BaPbZr2S6 (P4/mmm)

This crystal was built from SrPbTi2S6 (P4/mmm; itself made from SrTiO3 by substitution) by replacing Sr by Ba, then replacing Ti by Zr.

VASP relaxed the cell in PBEsol, with PBE PAW potentials (S, Zr_sv, Ba_sv, Pb_d), a 450 eV cutoff, Gaussian smearing of 0.1 eV. A copy was also relaxed with the machine-learned potential MACE-MPA-0.

Computing times, on virtual CPUs of a shared server
Method | k-points | One run
PBEsol (VASP) | 7×7×4 | 2.4 min on 4 CPUs
MACE-MPA-0 | n/a | under 1 s on 1 CPU
One run is the wall time to compute the 10-atom cell from scratch, at fixed geometry with those k-points, plus any analysis of its bands, orbitals and charges, which differs between methods.

A machine-learned potential finds that this structure, once disturbed, distorts and gains at least 108 meV per atom. Spin-orbit coupling is left out of the properties listed below, though the crystal holds Pb. The formation energy's elemental references include the S8 molecule.

Property | Method and value
Band gap (eV) | PBEsol gives 0.39
Formation energy (eV/atom) | PBEsol gives −1.383, MACE-MPA-0 gives −1.325
Volume per atom (Å³) | PBEsol gives 24.40, MACE-MPA-0 gives 25.34
Harmonic-mean electron mass (m_e) | PBEsol gives 0.234

In PBEsol the gap is indirect; the valence edge is mainly S p; the conduction edge is mainly Zr d.

At 0 K, MACE-MPA-0 finds it unstable, with imaginary vibration at the zone centre (down to 93i cm⁻¹).

The crystal is tetragonal (P4/mmm). Its primitive cell in fractional coordinates:
a, b, c = 4.962, 4.962, 9.912 Å; α, β, γ = 90°, 90°, 90°
S 0 0.5 0.2449
S 0.5 0 0.2449
S 0.5 0.5 0
S 0 0.5 0.7551
S 0.5 0 0.7551
S 0.5 0.5 0.5
Zr 0.5 0.5 0.2484
Zr 0.5 0.5 0.7516
Ba 0 0 0.5
Pb 0 0 0

Zr has 6 S at 2.46 to 2.49 Å.